Monoclinic NbW3Co4Ge4 from first principles

NbW3Co4Ge4 was derived from NbNiGe (Pnma) by replacing 75% of the Nb by W in an ordered pattern, then replacing Ni by Co.

Our DFT code relaxed the cell in r2SCAN, with our DFT code's soft PAW datasets, plane waves to 500 eV, Gaussian smearing of 0.1 eV. A copy was also relaxed with the hybrid HSE06 (our DFT code), PBEsol (our DFT code) and the machine-learned potential SevenNet-0.

Computing times, on virtual CPUs of a shared AMD EPYC server
Method | k-points | One run
r2SCAN (our DFT code) | 5×9×5 | 3.6 min on 1 CPU
r2SCAN (VASP) | 5×9×5 | not given
PBEsol (our DFT code) | 5×9×5 | 2.4 min on 1 CPU
rMS-RPBEl (VASP) | 5×9×5 | not given
r2SCAN+rVV10 (our DFT code) | 5×9×5 | 2.3 min on 1 CPU
HSE06 (our DFT code) | 5×9×5 | 4.2 min on 8 CPUs
SevenNet-0 | n/a | under 1 s on 1 CPU
One run is the wall time to compute the 12-atom cell from scratch, at fixed geometry with those k-points, plus any analysis of its bands, orbitals and charges, which differs between methods.

The properties listed below are for a state with no moment on Co. HSE06 tends to make a metal's bands too wide and its moments too large, so a GGA is often nearer to measurement. The density of states is a broadened average over interpolated bands, and can be 20% or more from the value at the Fermi level itself.

The crystal is monoclinic (Pm). Its primitive cell in extended XYZ format, in Å:
12
Lattice="6.1934 0 0.0158 0 3.6597 0 -0.0891 0 7.0574" pbc="T T T"
Co 4.013 0.915 0.423
Co 2.109 2.745 6.626
Co 5.201 2.745 3.974
Co 0.883 0.915 3.108
Ge 4.77 0.915 2.648
Ge 1.299 2.745 4.439
Ge 4.39 2.745 6.156
Ge 1.742 0.915 0.891
W 3.191 0.915 4.689
W 2.899 2.745 2.397
W 0.087 0.915 5.875
Nb 6.041 2.745 1.212

Property | r2SCAN | HSE06 | PBEsol | SevenNet-0
Formation energy (eV/atom) | −0.042 | 0.062 | −0.202 | −0.196
Volume per atom (Å³) | 13.33 | 13.20 | 13.19 | 13.79
Bulk modulus (GPa) | n/a | n/a | n/a | 218
Density of states within 0.4 eV of E_F (states/eV per atom) | 0.64 | 0.37 | 0.71 | n/a

It has no band gap in r2SCAN, and the states at the Fermi level are mainly Co d and W d. It has none in HSE06 either.

At 0 K, SevenNet-0 finds no imaginary vibration in a supercell of 48 atoms.